Relaxed structures: La3Si2

Biaxial strain was applied to La3Si2 in the (110) plane. Positive strain is tensile. The atoms and the rest of the lattice relaxed, so that the only stress is the imposed one.

La3Si2 (P4/mbm), relaxed in PBE (VASP):
{"group": "P4/mbm", "cell": {"a": 7.929, "c": 4.441}, "sites": [["La", "2a", 0, 0, 0], ["La", "4h", 0.1759, 0.3241, 0.5], ["Si", "4g", 0.1092, 0.6092, 0]]}

La3Si2 (P4/mbm), -0.5% biaxial strain in the (110) plane, relaxed in PBE (VASP):
{"group": "Cmmm", "cell": {"a": 11.157, "b": 11.274, "c": 4.419}, "sites": [["La", "4e", 0.25, 0.25, 0], ["La", "4h", 0.1763, 0.5, 0.5], ["La", "4j", 0, 0.1756, 0.5], ["Si", "4g", 0.1093, 0, 0], ["Si", "4i", 0, 0.3908, 0]]}

La3Si2 (P4/mbm), -1% biaxial strain in the (110) plane, relaxed in PBE (VASP):
{"group": "Cmmm", "cell": {"a": 11.101, "b": 11.335, "c": 4.396}, "sites": [["La", "4e", 0.25, 0.25, 0], ["La", "4h", 0.1765, 0.5, 0.5], ["La", "4j", 0, 0.1753, 0.5], ["Si", "4g", 0.1094, 0, 0], ["Si", "4i", 0, 0.3907, 0]]}

La3Si2 (P4/mbm), -1.5% biaxial strain in the (110) plane, relaxed in PBE (VASP):
{"group": "Cmmm", "cell": {"a": 11.045, "b": 11.394, "c": 4.374}, "sites": [["La", "4e", 0.25, 0.25, 0], ["La", "4h", 0.1767, 0.5, 0.5], ["La", "4j", 0, 0.175, 0.5], ["Si", "4g", 0.1095, 0, 0], ["Si", "4i", 0, 0.3905, 0]]}

La3Si2 (P4/mbm), -1.5% biaxial strain in the (110) plane, other dimensions held, relaxed in PBE (VASP):
{"group": "Cmmm", "cell": {"a": 11.045, "b": 11.213, "c": 4.374}, "sites": [["La", "4e", 0.25, 0.25, 0], ["La", "4h", 0.1766, 0.5, 0.5], ["La", "4j", 0, 0.1759, 0.5], ["Si", "4g", 0.1096, 0, 0], ["Si", "4i", 0, 0.3906, 0]]}
